Crystal record: Hf2Ta3Si4 (P21/c)

The starting structure is a calculated one from the Alexandria database (agm005679141).

Method
r2SCAN: meta-GGA DFT (our DFT code), gave the structure
HSE06: hybrid DFT (our DFT code), at the r2SCAN geometry
HSE12+SOC: hybrid DFT (our DFT code), at the r2SCAN geometry
PET-OMat-S: machine-learned potential, relaxed for itself

Computing times, on virtual CPUs of a shared AMD EPYC server
Method | k-points | One run
r2SCAN (our DFT code) | 5×5×5 | 2.6 min on 1 CPU
r2SCAN (VASP) | 5×5×5 | not given
r2SCAN+SOC (our DFT code) | 5×5×5 | 4.5 min on 6 CPUs
HSE06 (our DFT code) | 5×5×5 | 89 s on 8 CPUs
HSE12+SOC (our DFT code) | 5×5×5 | 7.1 min on 16 CPUs
PET-OMat-S | n/a | under 1 s on 1 CPU
One run is the wall time to compute the 18-atom cell from scratch, at fixed geometry with those k-points, plus any analysis of its bands, orbitals and charges, which differs between methods.

HSE06 tends to make a metal's bands too wide and its moments too large, so a GGA is often nearer to measurement. HSE12+SOC tends to make a metal's bands too wide and its moments too large, so a GGA is often nearer to measurement. HSE12 is a refit of the screened hybrid HSE06, with more exact exchange. The density of states is a broadened average over interpolated bands, and can be 20% or more from the value at the Fermi level itself.

Structure
Monoclinic, P21/c (No. 14), with a = 6.825 Å, b = 6.818 Å, c = 6.660 Å, β = 109.4°
Si 4e (0.011, 0.626, 0.130), 4e (0.424, 0.033, 0.145)
Hf 4e (0.687, 0.330, 0.060)
Ta 2a (0, 0, 0), 4e (0.249, 0.323, 0.254)

Stability
At 0 K, PET-OMat-S finds no imaginary vibration at the zone centre.

Properties
Property | Method and value
Formation energy (eV/atom) | r2SCAN gives −0.803, PET-OMat-S gives −0.753
Volume per atom (Å³) | r2SCAN gives 16.24, PET-OMat-S gives 16.50
Bulk modulus (GPa) | PET-OMat-S gives 179
Density of states within 0.4 eV of E_F (states/eV per atom) | r2SCAN gives 0.32, HSE06 gives 0.27, HSE12+SOC gives 0.26

It has no band gap in r2SCAN, and the states at the Fermi level are mainly Ta d and Hf d. It has none in HSE06 or HSE12+SOC either.